Crystal record: CdHg2ZnS4 (Ama2)

CdHg2ZnS4 was derived from CdHg2ZnS4 (I-42m) by rearranging the Zn and Hg atoms into a pattern of space group Ama2.

The geometry is from HSE06 (VASP, 450 eV cutoff) under symmetry constraints. Values from r2SCAN (VASP) follow a separate relaxation.

Computing times, on virtual CPUs of a shared AMD EPYC server
Method | k-points | One run
HSE06 (VASP) | 2×2×2 | 5.3 min on 16 CPUs
r2SCAN (VASP) | 4×4×3 | 3.7 min on 8 CPUs
MGGAC (VASP) | 4×4×3 | 4.1 min on 6 CPUs
MN15 (VASP) | 2×2×2 | 4.8 min on 16 CPUs
One run is the wall time to compute the 16-atom cell from scratch, at fixed geometry with those k-points, plus any analysis of its bands, orbitals and charges, which differs between methods. Semilocal runs correct the energies, forces and stresses of HSE06 (VASP) for a coarse k-mesh, and a single run's time leaves them out.

Spin-orbit coupling is left out of the properties listed below, though the crystal holds Hg. The formation energy's elemental references include the S8 molecule. The HSE06 k-mesh is coarse, which can put its gap about 0.05 eV off.

The crystal is orthorhombic (Ama2). Its primitive cell in POSCAR format:
CdHg2ZnS4
1.0
-2.8958 2.8958 5.8116
2.8958 -2.8958 5.8116
5.7796 5.7796 0
S Hg Cd Zn
8 4 2 2
Direct
0.1115 0.6143 0
0.6246 0.1274 0.5
0.1179 0.1452 0.2491
0.6452 0.6179 0.7491
0.6274 0.1246 0
0.1143 0.6115 0.5
0.6452 0.6179 0.2509
0.1179 0.1452 0.7509
0.495 0.5038 0
0.0038 0.995 0.5
0.4977 0.9977 0.75
0.4977 0.9977 0.25
0.0037 0.9973 0
0.4973 0.5037 0.5
0.0004 0.5004 0.25
0.0004 0.5004 0.75

Method | Band gap (eV) | Formation energy (eV/atom) | Volume per atom (Å³)
HSE06 | 1.32 | −0.509 | 24.32
r2SCAN | 0.68 | −0.517 | 24.19

In HSE06 the gap is direct in this ordered cell; the valence edge is mainly S p; the conduction edge is mainly S s and Hg s. MN15 typically makes a semiconductor's gap 1.1 eV too wide. The hybrid MN15 in the program VASP disagrees on the band gap, giving 2.67 eV. PBEsol in the program VASP disagrees on the band gap, giving 0.26 eV.

At 0 K, the machine-learned potential SevenNet-0 finds no imaginary vibration at the zone centre. In HSE06 another ordering, of space group C2, lies 14 meV/atom lower.